Relaxed structures: Ca6Si2NF

In Ca6Si2NF, every Ca atom was replaced by Mg, Zn or Cd. Each began in the structure of Ca6Si2NF, and the atoms and the lattice relaxed within its symmetry.

Ca6Si2NF (Fm-3m), unstable to distortion according to a learned potential, relaxed in r2SCAN (our DFT code):
{"group": "Fm-3m", "cell": {"a": 9.524}, "sites": [["Ca", "24e", 0, 0, 0.2426], ["F", "4b", 0, 0, 0.5], ["N", "4a", 0, 0, 0], ["Si", "8c", 0.25, 0.25, 0.25]]}

Ca6Si2NF (Fm-3m), unstable to distortion according to a learned potential, relaxed in PBEsol+U (VASP):
{"group": "Fm-3m", "cell": {"a": 9.458}, "sites": [["Ca", "24e", 0, 0, 0.2428], ["F", "4b", 0, 0, 0.5], ["N", "4a", 0, 0, 0], ["Si", "8c", 0.25, 0.25, 0.25]]}

Ca6Si2NF (Fm-3m), unstable to distortion according to a learned potential, relaxed in WC (SIESTA):
{"group": "Fm-3m", "cell": {"a": 9.462}, "sites": [["Ca", "24e", 0, 0, 0.2431], ["F", "4b", 0, 0, 0.5], ["N", "4a", 0, 0, 0], ["Si", "8c", 0.25, 0.25, 0.25]]}

Mg6Si2NF (Fm-3m), unstable to distortion according to a learned potential, relaxed in PBEsol (our DFT code):
{"group": "Fm-3m", "cell": {"a": 8.533}, "sites": [["F", "4b", 0, 0, 0.5], ["Mg", "24e", 0, 0, 0.2418], ["N", "4a", 0, 0, 0], ["Si", "8c", 0.25, 0.25, 0.25]]}

Mg6Si2NF (Fm-3m), unstable to distortion according to a learned potential, relaxed in PBEsol+U (VASP):
{"group": "Fm-3m", "cell": {"a": 8.526}, "sites": [["F", "4b", 0, 0, 0.5], ["Mg", "24e", 0, 0, 0.2418], ["N", "4a", 0, 0, 0], ["Si", "8c", 0.25, 0.25, 0.25]]}

Mg6Si2NF (Fm-3m), unstable to distortion according to a learned potential, relaxed in WC (SIESTA):
{"group": "Fm-3m", "cell": {"a": 8.599}, "sites": [["F", "4b", 0, 0, 0.5], ["Mg", "24e", 0, 0, 0.2422], ["N", "4a", 0, 0, 0], ["Si", "8c", 0.25, 0.25, 0.25]]}

Zn6Si2NF (Fm-3m), unstable to distortion according to a learned potential, relaxed in PBEsol (our DFT code):
{"group": "Fm-3m", "cell": {"a": 8.323}, "sites": [["F", "4b", 0, 0, 0.5], ["N", "4a", 0, 0, 0], ["Si", "8c", 0.25, 0.25, 0.25], ["Zn", "24e", 0, 0, 0.2432]]}

Zn6Si2NF (Fm-3m), unstable to distortion according to a learned potential, relaxed in PBEsol+U (VASP):
{"group": "Fm-3m", "cell": {"a": 8.203}, "sites": [["F", "4b", 0, 0, 0.5], ["N", "4a", 0, 0, 0], ["Si", "8c", 0.25, 0.25, 0.25], ["Zn", "24e", 0, 0, 0.2424]]}

Zn6Si2NF (Fm-3m), unstable to distortion according to a learned potential, relaxed in WC (SIESTA):
{"group": "Fm-3m", "cell": {"a": 8.28}, "sites": [["F", "4b", 0, 0, 0.5], ["N", "4a", 0, 0, 0], ["Si", "8c", 0.25, 0.25, 0.25], ["Zn", "24e", 0, 0, 0.2438]]}

Cd6Si2NF (Fm-3m), unstable to distortion according to a learned potential, relaxed in PBEsol (our DFT code):
{"group": "Fm-3m", "cell": {"a": 9.123}, "sites": [["Cd", "24e", 0, 0, 0.2459], ["F", "4b", 0, 0, 0.5], ["N", "4a", 0, 0, 0], ["Si", "8c", 0.25, 0.25, 0.25]]}

Cd6Si2NF (Fm-3m), unstable to distortion according to a learned potential, relaxed in PBEsol+U (VASP):
{"group": "Fm-3m", "cell": {"a": 9.145}, "sites": [["Cd", "24e", 0, 0, 0.246], ["F", "4b", 0, 0, 0.5], ["N", "4a", 0, 0, 0], ["Si", "8c", 0.25, 0.25, 0.25]]}

Cd6Si2NF (Fm-3m), unstable to distortion according to a learned potential, relaxed in WC (SIESTA):
{"group": "Fm-3m", "cell": {"a": 9.101}, "sites": [["Cd", "24e", 0, 0, 0.2467], ["F", "4b", 0, 0, 0.5], ["N", "4a", 0, 0, 0], ["Si", "8c", 0.25, 0.25, 0.25]]}

Cd6Si2NF (Fm-3m), held on the lattice of Ca6Si2NF, relaxed in r2SCAN (our DFT code):
{"group": "Fm-3m", "cell": {"a": 9.525}, "sites": [["Cd", "24e", 0, 0, 0.2442], ["F", "4b", 0, 0, 0.5], ["N", "4a", 0, 0, 0], ["Si", "8c", 0.25, 0.25, 0.25]]}

Cd6Si2NF (Fm-3m), held on the lattice of Ca6Si2NF, relaxed in PBEsol (our DFT code):
{"group": "Fm-3m", "cell": {"a": 9.447}, "sites": [["Cd", "24e", 0, 0, 0.2443], ["F", "4b", 0, 0, 0.5], ["N", "4a", 0, 0, 0], ["Si", "8c", 0.25, 0.25, 0.25]]}

Cd6Si2NF (Fm-3m), held on the lattice of Ca6Si2NF, relaxed in PBEsol+U (VASP):
{"group": "Fm-3m", "cell": {"a": 9.459}, "sites": [["Cd", "24e", 0, 0, 0.2446], ["F", "4b", 0, 0, 0.5], ["N", "4a", 0, 0, 0], ["Si", "8c", 0.25, 0.25, 0.25]]}

Cd6Si2NF (Fm-3m), held on the lattice of Ca6Si2NF, relaxed in WC (SIESTA):
{"group": "Fm-3m", "cell": {"a": 9.462}, "sites": [["Cd", "24e", 0, 0, 0.2452], ["F", "4b", 0, 0, 0.5], ["N", "4a", 0, 0, 0], ["Si", "8c", 0.25, 0.25, 0.25]]}
